Relaxed structures: Ge3N4

In Ge3N4, one N atom in 16 (site 2 of 2) was replaced by C, O or S. All runs used one cell of 28 atoms, in which the atoms and the lattice relaxed.

C substituting for N (site 2 of 2) in Ge3N4 (P63/m), 1 in 16, spin-polarized, relaxed in PBE (GPAW):
28
Lattice="0 0 -6.2785 -4.1159 -7.0785 0 -4.0812 7.0585 0" pbc="T T T"
N -2.95 -4.708 -5.502
N -6.72 -2.189 -5.487
N -2.632 -0.212 -5.505
Ge -5.565 1.196 -5.5
Ge -2.378 1.647 -5.521
N -4.105 2.346 -5.516
Ge -4.352 4.189 -5.494
Ge -3.807 -4.171 -3.924
N -4.093 -2.337 -3.924
Ge -5.829 -1.669 -3.924
Ge -2.631 -1.2 -3.924
N -5.62 0.19 -3.924
C -1.45 2.135 -3.924
N -5.206 4.738 -3.924
N -6.72 -2.189 -2.361
Ge -4.352 4.189 -2.354
N -2.95 -4.708 -2.346
N -2.632 -0.212 -2.344
Ge -5.565 1.196 -2.348
Ge -2.378 1.647 -2.327
N -4.105 2.346 -2.332
Ge -3.857 -4.229 -0.785
N -4.111 -2.384 -0.785
Ge -5.835 -1.691 -0.785
Ge -2.645 -1.237 -0.785
N -5.621 0.17 -0.785
N -1.461 2.11 -0.785
N -5.19 4.756 -0.785

O substituting for N (site 2 of 2) in Ge3N4 (P63/m), 1 in 16, relaxed in PBE (GPAW):
28
Lattice="0 0 -6.2977 -4.0971 -7.0958 0 -4.101 7.0981 0" pbc="T T T"
N -2.973 -4.765 -5.516
N -6.729 -2.161 -5.505
N -2.581 -0.196 -5.515
Ge -5.573 1.205 -5.517
Ge -2.392 1.668 -5.546
N -4.113 2.368 -5.511
Ge -4.368 4.219 -5.51
Ge -3.752 -4.157 -3.936
N -4.104 -2.338 -3.936
Ge -5.843 -1.655 -3.936
Ge -2.628 -1.195 -3.936
N -5.608 0.202 -3.936
O -1.434 2.166 -3.936
N -5.253 4.732 -3.936
N -2.973 -4.765 -2.356
N -6.729 -2.161 -2.367
N -2.581 -0.196 -2.357
Ge -5.573 1.205 -2.355
N -4.113 2.368 -2.361
Ge -4.368 4.219 -2.362
Ge -2.392 1.668 -2.326
Ge -3.84 -4.215 -0.787
N -4.099 -2.372 -0.787
Ge -5.834 -1.683 -0.787
Ge -2.625 -1.227 -0.787
N -5.599 0.182 -0.787
N -1.474 2.165 -0.787
N -5.223 4.752 -0.787

S substituting for N (site 2 of 2) in Ge3N4 (P63/m), 1 in 16, relaxed in PBE (GPAW):
28
Lattice="0 0 -6.3953 -4.1681 -7.299 0 -3.9737 7.1859 0" pbc="T T T"
N -2.664 -0.26 -5.668
Ge -2.356 1.581 -5.71
N -2.893 -4.755 -5.648
N -6.81 -2.259 -5.571
Ge -5.51 1.133 -5.612
N -4.039 2.328 -5.595
Ge -4.326 4.184 -5.612
S -5.128 -5.524 -3.997
Ge -3.177 -3.89 -3.997
N -4.117 -2.314 -3.997
Ge -5.898 -1.736 -3.997
Ge -2.704 -1.101 -3.997
N -5.613 0.143 -3.997
N -5.397 4.542 -3.997
N -6.81 -2.259 -2.423
Ge -5.51 1.133 -2.382
N -4.039 2.328 -2.399
Ge -4.326 4.184 -2.383
N -2.893 -4.755 -2.346
N -2.664 -0.26 -2.326
Ge -2.356 1.581 -2.284
Ge -3.868 -4.313 -0.799
N -4.199 -2.48 -0.799
Ge -5.933 -1.759 -0.799
Ge -2.719 -1.342 -0.799
N -5.656 0.116 -0.799
N -1.388 2.12 -0.799
N -5.162 4.75 -0.799
